Relaxed structures: Cs12Na4Pb15Sb

A second Sb atom was put on Pb sites at different distances from the first, in Sb-doped Cs3NaPb4. All runs used one cell of 32 atoms, in which the atoms and the lattice relaxed.

Cs12Na4Pb15Sb (Cm), relaxed in r2SCAN:
{"group": "Cm", "cell": {"a": 14.821, "b": 22.069, "c": 9.57, "beta": 113.16}, "sites": [["Cs", "2a", 0.2541, 0.5, 0.5214], ["Cs", "2a", 0.2685, 0, 0.5398], ["Cs", "4b", 0.0687, 0.4035, 0.7796], ["Cs", "4b", 0.07, 0.0981, 0.7748], ["Cs", "4b", 0.1801, 0.3482, 0.2214], ["Cs", "4b", 0.1814, 0.1567, 0.2216], ["Cs", "4b", 0.4933, 0.2482, 0.4779], ["Na", "4b", 0.3715, 0.3876, 0.9846], ["Na", "4b", 0.3719, 0.1229, 0.9963], ["Pb", "2a", 0.0127, 0.5, 0.0978], ["Pb", "2a", 0.0371, 0, 0.1137], ["Pb", "2a", 0.2792, 0, 0.103], ["Pb", "4b", 0.2437, 0.2536, 0.9052], ["Pb", "4b", 0.2863, 0.1829, 0.6566], ["Pb", "4b", 0.289, 0.3208, 0.6545], ["Pb", "4b", 0.4582, 0.2515, 0.9049], ["Pb", "4b", 0.4588, 0.0687, 0.3397], ["Pb", "4b", 0.4617, 0.4321, 0.3345], ["Sb", "2a", 0.2796, 0.5, 0.1215]]}

Cs12Na4Pb15Sb (Cm), relaxed in PBEsol:
{"group": "Cm", "cell": {"a": 14.406, "b": 21.791, "c": 9.467, "beta": 112.75}, "sites": [["Cs", "2a", 0.2551, 0.5, 0.5252], ["Cs", "2a", 0.2686, 0, 0.5396], ["Cs", "4b", 0.0685, 0.4037, 0.7782], ["Cs", "4b", 0.07, 0.0973, 0.7746], ["Cs", "4b", 0.1803, 0.3466, 0.2216], ["Cs", "4b", 0.181, 0.1567, 0.2211], ["Cs", "4b", 0.493, 0.2485, 0.4768], ["Na", "4b", 0.3708, 0.388, 0.9854], ["Na", "4b", 0.3723, 0.1223, 0.9953], ["Pb", "2a", 0.0204, 0.5, 0.1022], ["Pb", "2a", 0.0397, 0, 0.1176], ["Pb", "2a", 0.2774, 0, 0.1065], ["Pb", "4b", 0.2387, 0.2534, 0.9009], ["Pb", "4b", 0.2856, 0.1823, 0.6521], ["Pb", "4b", 0.2881, 0.3216, 0.6507], ["Pb", "4b", 0.461, 0.2517, 0.9015], ["Pb", "4b", 0.4612, 0.0694, 0.3432], ["Pb", "4b", 0.4615, 0.4313, 0.3393], ["Sb", "2a", 0.2746, 0.5, 0.1275]]}

Cs12Na4Pb15Sb (Cm), relaxed in r2SCAN+rVV10:
{"group": "Cm", "cell": {"a": 14.589, "b": 21.758, "c": 9.454, "beta": 113.13}, "sites": [["Cs", "2a", 0.2549, 0.5, 0.5252], ["Cs", "2a", 0.2685, 0, 0.5423], ["Cs", "4b", 0.0685, 0.404, 0.7793], ["Cs", "4b", 0.07, 0.0974, 0.7751], ["Cs", "4b", 0.1801, 0.3469, 0.2211], ["Cs", "4b", 0.1815, 0.1574, 0.2213], ["Cs", "4b", 0.4924, 0.2487, 0.4747], ["Na", "4b", 0.3712, 0.3879, 0.9841], ["Na", "4b", 0.3719, 0.1225, 0.9958], ["Pb", "2a", 0.0152, 0.5, 0.0985], ["Pb", "2a", 0.0381, 0, 0.1138], ["Pb", "2a", 0.2782, 0, 0.1033], ["Pb", "4b", 0.2422, 0.2535, 0.9052], ["Pb", "4b", 0.2858, 0.182, 0.6547], ["Pb", "4b", 0.2883, 0.3214, 0.6525], ["Pb", "4b", 0.4596, 0.2515, 0.9049], ["Pb", "4b", 0.4599, 0.0695, 0.3418], ["Pb", "4b", 0.4622, 0.4312, 0.3369], ["Sb", "2a", 0.2778, 0.5, 0.1223]]}

Cs6Na2Pb7Sb (P1), close pair, relaxed in r2SCAN:
32
Lattice="3.5682 -8.7491 -0.0466 7.4346 0.1798 11.2286 -7.2369 0.0175 11.098" pbc="T T T"
Na 0.198 -0.216 0.364
Pb 0.343 -2.763 3.836
Cs -0.071 -6.633 4.805
Na 3.79 -8.585 5.22
Cs 3.742 -1.817 6.304
Pb 3.568 -5.69 6.699
Pb 2.042 -7.967 8.166
Pb 5.237 -7.8 8.238
Cs -0.024 -4.132 8.327
Pb -1.958 -7.913 8.37
Pb 3.527 -5.709 9.74
Pb -3.649 -5.861 9.955
Cs 3.619 -1.886 10.435
Cs -3.702 -1.978 10.614
Na 0.057 0.095 11.111
Cs 7.266 -6.647 11.621
Cs 0.011 -6.646 11.708
Sb 6.648 -3.015 12.374
Pb 0.079 -2.767 12.51
Cs 3.466 -4.732 13.902
Cs -3.448 -4.495 13.899
Pb 5.367 -0.824 13.908
Pb 1.989 -0.743 13.995
Sb -4.896 -0.635 14.041
Pb -1.591 -0.54 14.021
Pb 0.076 -2.713 15.536
Cs 0.168 -6.536 16.254
Na 3.827 -8.537 16.766
Cs 3.845 -1.792 17.474
Pb 3.777 -5.575 18.125
Pb 2.302 -7.88 19.613
Cs 0.076 -3.958 19.58

Cs6Na2Pb7Sb (P1), close pair, relaxed in PBEsol:
32
Lattice="3.511 -8.6871 -0.0352 7.2398 0.1339 11.0499 -7.0722 0.0236 10.9377" pbc="T T T"
Na 0.178 -0.195 0.326
Pb 0.316 -2.812 3.82
Cs -0.048 -6.609 4.752
Na 3.703 -8.525 5.144
Cs 3.637 -1.819 6.21
Pb 3.512 -5.614 6.601
Pb 1.962 -7.871 8.058
Pb 5.185 -7.725 8.123
Cs -0.005 -4.099 8.228
Pb -1.843 -7.815 8.258
Pb 3.485 -5.642 9.635
Pb -3.538 -5.767 9.832
Cs 3.527 -1.885 10.273
Cs -3.633 -1.972 10.443
Na 0.047 0.07 10.948
Cs 7.109 -6.619 11.5
Cs 0.034 -6.637 11.575
Sb 6.505 -3.051 12.147
Pb 0.049 -2.823 12.292
Cs 3.403 -4.704 13.697
Cs -3.412 -4.458 13.685
Pb 5.23 -0.874 13.7
Pb 1.942 -0.803 13.776
Sb -4.791 -0.695 13.819
Pb -1.59 -0.596 13.814
Pb 0.059 -2.779 15.316
Cs 0.173 -6.525 15.979
Na 3.744 -8.519 16.518
Cs 3.744 -1.824 17.207
Pb 3.688 -5.537 17.837
Pb 2.189 -7.813 19.324
Cs 0.069 -3.968 19.285

Cs6Na2Pb7Sb (P1), close pair, relaxed in r2SCAN+rVV10:
32
Lattice="3.5103 -8.6495 -0.0669 7.311 0.2036 11.0376 -7.1388 0.0361 10.9237" pbc="T T T"
Na 0.202 -0.222 0.339
Pb 0.341 -2.753 3.85
Cs -0.092 -6.554 4.678
Na 3.703 -8.462 5.113
Cs 3.679 -1.779 6.223
Pb 3.496 -5.584 6.552
Pb 1.984 -7.855 8.021
Pb 5.174 -7.675 8.088
Pb -1.911 -7.79 8.208
Cs -0.04 -4.008 8.15
Pb 3.461 -5.595 9.582
Pb -3.612 -5.756 9.783
Cs 3.559 -1.841 10.255
Cs -3.643 -1.935 10.411
Na 3.564 -8.522 10.88
Cs 7.153 -6.566 11.427
Cs -0.001 -6.533 11.505
Sb 6.568 -2.995 12.189
Pb 0.05 -2.734 12.283
Cs -3.432 -4.445 13.637
Cs 3.394 -4.689 13.676
Pb 5.292 -0.787 13.691
Pb 1.953 -0.717 13.763
Sb -4.843 -0.615 13.806
Pb -1.6 -0.503 13.793
Pb 0.051 -2.678 15.3
Cs 0.141 -6.424 15.95
Na 3.75 -8.409 16.456
Cs 3.763 -1.736 17.202
Pb 3.68 -5.464 17.776
Pb 2.228 -7.764 19.27
Cs 0.051 -3.866 19.252

Cs6Na2Pb7Sb (Cm), middle pair, relaxed in r2SCAN:
{"group": "Cm", "cell": {"a": 15.26, "b": 21.695, "c": 9.564, "beta": 113.73}, "sites": [["Cs", "2a", 0.2533, 0, 0.5337], ["Cs", "2a", 0.2718, 0.5, 0.5246], ["Cs", "4b", 0.0688, 0.1017, 0.7702], ["Cs", "4b", 0.074, 0.4046, 0.786], ["Cs", "4b", 0.1774, 0.1628, 0.2162], ["Cs", "4b", 0.1807, 0.3562, 0.2213], ["Cs", "4b", 0.4928, 0.2481, 0.4738], ["Na", "4b", 0.3703, 0.1097, 0.9919], ["Na", "4b", 0.3741, 0.3876, 0.9773], ["Pb", "2a", 0.0409, 0, 0.0978], ["Pb", "2a", 0.2561, 0, 0.1044], ["Pb", "4b", 0.2493, 0.252, 0.906], ["Pb", "4b", 0.286, 0.1774, 0.6571], ["Pb", "4b", 0.2915, 0.3174, 0.6494], ["Pb", "4b", 0.4353, 0.069, 0.3447], ["Pb", "4b", 0.4556, 0.2464, 0.9059], ["Pb", "4b", 0.4725, 0.4308, 0.3271], ["Sb", "2a", 0.027, 0.5, 0.1629], ["Sb", "2a", 0.2942, 0.5, 0.1229]]}

Cs6Na2Pb7Sb (Cm), middle pair, relaxed in PBEsol:
{"group": "Cm", "cell": {"a": 14.302, "b": 21.703, "c": 9.469, "beta": 112.57}, "sites": [["Cs", "2a", 0.2561, 0.5, 0.5187], ["Cs", "2a", 0.2584, 0, 0.5347], ["Cs", "4b", 0.0678, 0.0978, 0.7764], ["Cs", "4b", 0.0705, 0.4049, 0.7805], ["Cs", "4b", 0.1801, 0.3488, 0.2205], ["Cs", "4b", 0.181, 0.1575, 0.2221], ["Cs", "4b", 0.4933, 0.2497, 0.476], ["Na", "4b", 0.372, 0.3809, 0.9918], ["Na", "4b", 0.3734, 0.1192, 0.992], ["Pb", "2a", 0.0287, 0, 0.1064], ["Pb", "2a", 0.2753, 0, 0.1068], ["Pb", "4b", 0.2369, 0.2507, 0.8999], ["Pb", "4b", 0.2864, 0.1794, 0.6511], ["Pb", "4b", 0.2869, 0.3195, 0.6499], ["Pb", "4b", 0.459, 0.0694, 0.3443], ["Pb", "4b", 0.4623, 0.25, 0.9014], ["Pb", "4b", 0.4665, 0.4304, 0.3441], ["Sb", "2a", 0.0257, 0.5, 0.116], ["Sb", "2a", 0.2835, 0.5, 0.1173]]}

Cs6Na2Pb7Sb (Cm), middle pair, relaxed in r2SCAN+rVV10:
{"group": "Cm", "cell": {"a": 14.996, "b": 21.43, "c": 9.437, "beta": 113.63}, "sites": [["Cs", "2a", 0.2549, 0, 0.5368], ["Cs", "2a", 0.2674, 0.5, 0.524], ["Cs", "4b", 0.0683, 0.1006, 0.7707], ["Cs", "4b", 0.0736, 0.4055, 0.7872], ["Cs", "4b", 0.1777, 0.1628, 0.2162], ["Cs", "4b", 0.1811, 0.3542, 0.2209], ["Cs", "4b", 0.493, 0.2485, 0.473], ["Na", "4b", 0.3701, 0.1104, 0.9904], ["Na", "4b", 0.3738, 0.3878, 0.9774], ["Pb", "2a", 0.0408, 0, 0.0991], ["Pb", "2a", 0.2578, 0, 0.1048], ["Pb", "4b", 0.2477, 0.2519, 0.9068], ["Pb", "4b", 0.2854, 0.1772, 0.6547], ["Pb", "4b", 0.2904, 0.3184, 0.6483], ["Pb", "4b", 0.4392, 0.0698, 0.3459], ["Pb", "4b", 0.457, 0.2468, 0.9062], ["Pb", "4b", 0.4723, 0.43, 0.3308], ["Sb", "2a", 0.0276, 0.5, 0.1552], ["Sb", "2a", 0.2924, 0.5, 0.1227]]}

Cs6Na2Pb7Sb (P1), far pair, relaxed in r2SCAN:
32
Lattice="3.6936 -8.8322 -0.0047 7.3705 -0.0015 10.9658 -7.3699 0.0133 10.9655" pbc="T T T"
Na 3.705 -8.745 0.202
Cs 3.729 -4.599 2.722
Sb 1.856 -1.072 2.788
Pb -0.017 -2.963 4.278
Cs -0.033 -6.855 4.799
Na 3.685 -8.822 5.485
Cs 3.729 -1.944 6.096
Pb 3.649 -5.846 6.698
Pb 1.769 -7.833 8.209
Sb 5.559 -7.731 8.168
Pb -1.911 -7.927 8.279
Cs -0.108 -4.132 8.252
Pb 3.693 -5.86 9.692
Pb -3.679 -5.817 9.761
Cs 3.714 -1.942 10.257
Cs -3.717 -1.961 10.379
Na 0.029 -0.079 10.76
Cs 7.366 -6.839 11.547
Cs -0.002 -6.888 11.669
Pb 0.033 -3.003 12.149
Pb 7.353 -2.959 12.251
Cs 3.577 -4.75 13.725
Pb 5.431 -1.002 13.742
Pb 1.787 -0.903 13.656
Pb -1.639 -0.845 13.662
Pb 0.033 -2.994 15.179
Cs 0.023 -6.874 15.821
Na 0.047 -0.004 16.45
Cs 3.631 -1.974 17.138
Pb 3.731 -5.841 17.697
Cs 0.061 -4.164 19.144
Pb 2.023 -7.966 19.206

Cs6Na2Pb7Sb (P1), far pair, relaxed in PBEsol:
32
Lattice="3.5944 -8.7647 -0.0025 7.1682 -0.0059 10.8324 -7.1688 0.0119 10.8329" pbc="T T T"
Na 3.609 -8.69 0.196
Cs 3.622 -4.594 2.691
Sb 1.894 -1.113 2.75
Pb 0.004 -2.985 4.241
Cs -0.027 -6.806 4.738
Na 0.01 0.002 5.431
Cs 3.627 -1.941 6.043
Pb 3.558 -5.766 6.603
Pb 1.698 -7.756 8.107
Sb 5.496 -7.617 8.076
Pb -1.823 -7.845 8.176
Cs -0.107 -4.107 8.155
Pb 3.6 -5.778 9.591
Pb -3.593 -5.747 9.661
Cs 3.615 -1.94 10.136
Cs -3.615 -1.955 10.223
Na 0.033 -0.076 10.627
Cs 7.162 -6.788 11.443
Cs -0.003 -6.833 11.524
Pb 0.011 -3.015 11.991
Pb 7.168 -2.982 12.086
Pb -1.679 -0.872 13.494
Pb 1.771 -0.922 13.488
Cs 3.477 -4.716 13.561
Pb 5.263 -1.029 13.58
Pb 0.014 -2.998 15.012
Cs 0.013 -6.81 15.607
Na 0.029 0.001 16.247
Cs 3.535 -1.96 16.931
Pb 3.61 -5.765 17.472
Cs 0.057 -4.106 18.92
Pb 1.877 -7.868 18.975

Cs6Na2Pb7Sb (P1), far pair, relaxed in r2SCAN+rVV10:
32
Lattice="3.6339 -8.719 -0.0019 7.2614 -0.0006 10.8194 -7.2591 0.0064 10.8178" pbc="T T T"
Na 3.644 -8.632 0.198
Cs 3.67 -4.575 2.69
Sb 1.844 -1.057 2.745
Pb -0.01 -2.951 4.234
Cs -0.036 -6.771 4.723
Na 3.631 -8.708 5.411
Cs 3.674 -1.913 6.027
Pb 3.59 -5.744 6.598
Pb 1.731 -7.738 8.101
Sb 5.488 -7.634 8.059
Cs -0.106 -4.055 8.141
Pb -1.872 -7.835 8.17
Pb 3.638 -5.767 9.586
Pb -3.629 -5.728 9.644
Cs 3.652 -1.922 10.102
Cs -3.66 -1.942 10.222
Na 0.03 -0.084 10.619
Cs 7.252 -6.754 11.416
Cs -0.007 -6.804 11.528
Pb 0.03 -2.991 11.976
Pb 7.243 -2.945 12.066
Cs 3.536 -4.725 13.543
Pb 1.775 -0.893 13.473
Pb -1.641 -0.84 13.48
Pb 5.341 -0.989 13.558
Pb 0.031 -2.977 14.995
Cs 0.021 -6.785 15.592
Na 0.048 -0.007 16.229
Cs 3.582 -1.953 16.925
Pb 3.669 -5.753 17.445
Cs 0.058 -4.075 18.9
Pb 1.964 -7.866 18.951

Cs3NaPb4 (Cm), relaxed in r2SCAN:
{"group": "Cm", "cell": {"a": 14.896, "b": 22.318, "c": 9.518, "beta": 113.17}, "sites": [["Cs", "2a", 0.2564, 0, 0.525], ["Cs", "2a", 0.2566, 0.5, 0.5252], ["Cs", "4b", 0.0694, 0.4021, 0.7777], ["Cs", "4b", 0.0695, 0.0979, 0.7776], ["Cs", "4b", 0.1805, 0.1521, 0.2223], ["Cs", "4b", 0.1806, 0.3479, 0.2224], ["Cs", "4b", 0.4935, 0.2499, 0.4748], ["Na", "4b", 0.375, 0.375, 0.9999], ["Na", "4b", 0.375, 0.1251, 0.0002], ["Pb", "2a", 0.0069, 0, 0.095], ["Pb", "2a", 0.0069, 0.5, 0.0952], ["Pb", "2a", 0.2906, 0.5, 0.0946], ["Pb", "2a", 0.2906, 0, 0.0946], ["Pb", "4b", 0.2431, 0.25, 0.9049], ["Pb", "4b", 0.2888, 0.3183, 0.6559], ["Pb", "4b", 0.2889, 0.1817, 0.656], ["Pb", "4b", 0.4594, 0.25, 0.9054], ["Pb", "4b", 0.4612, 0.4317, 0.3439], ["Pb", "4b", 0.4612, 0.0683, 0.3441]]}

Cs3NaPb4 (Cm), relaxed in PBEsol:
{"group": "Cm", "cell": {"a": 14.444, "b": 22.025, "c": 9.431, "beta": 112.76}, "sites": [["Cs", "2a", 0.2567, 0, 0.5261], ["Cs", "2a", 0.2572, 0.5, 0.5256], ["Cs", "4b", 0.0693, 0.4029, 0.7777], ["Cs", "4b", 0.0695, 0.0971, 0.7775], ["Cs", "4b", 0.1805, 0.1529, 0.2225], ["Cs", "4b", 0.1807, 0.3471, 0.2225], ["Cs", "4b", 0.4929, 0.2499, 0.4738], ["Na", "4b", 0.3749, 0.3751, 0.9997], ["Na", "4b", 0.3751, 0.1251, 0.0004], ["Pb", "2a", 0.0126, 0, 0.1002], ["Pb", "2a", 0.0126, 0.5, 0.1004], ["Pb", "2a", 0.2876, 0.5, 0.0995], ["Pb", "2a", 0.2876, 0, 0.0996], ["Pb", "4b", 0.2373, 0.25, 0.8996], ["Pb", "4b", 0.2875, 0.319, 0.6515], ["Pb", "4b", 0.2876, 0.181, 0.6517], ["Pb", "4b", 0.4624, 0.2501, 0.9005], ["Pb", "4b", 0.4625, 0.431, 0.3483], ["Pb", "4b", 0.4625, 0.069, 0.3486]]}

Cs3NaPb4 (Cm), relaxed in r2SCAN+rVV10:
{"group": "Cm", "cell": {"a": 14.649, "b": 21.987, "c": 9.406, "beta": 113.07}, "sites": [["Cs", "2a", 0.2573, 0, 0.5281], ["Cs", "2a", 0.2574, 0.5, 0.528], ["Cs", "4b", 0.0696, 0.4029, 0.7782], ["Cs", "4b", 0.0696, 0.097, 0.7783], ["Cs", "4b", 0.1803, 0.347, 0.2217], ["Cs", "4b", 0.1805, 0.153, 0.2217], ["Cs", "4b", 0.4927, 0.25, 0.4719], ["Na", "4b", 0.375, 0.375, 0.0001], ["Na", "4b", 0.375, 0.125, 0], ["Pb", "2a", 0.0088, 0, 0.0958], ["Pb", "2a", 0.0089, 0.5, 0.0959], ["Pb", "2a", 0.2891, 0.5, 0.0954], ["Pb", "2a", 0.2891, 0, 0.0954], ["Pb", "4b", 0.2411, 0.25, 0.9042], ["Pb", "4b", 0.2882, 0.1809, 0.6539], ["Pb", "4b", 0.2883, 0.3191, 0.6539], ["Pb", "4b", 0.4609, 0.25, 0.9046], ["Pb", "4b", 0.4618, 0.0691, 0.3461], ["Pb", "4b", 0.4618, 0.4309, 0.3461]]}
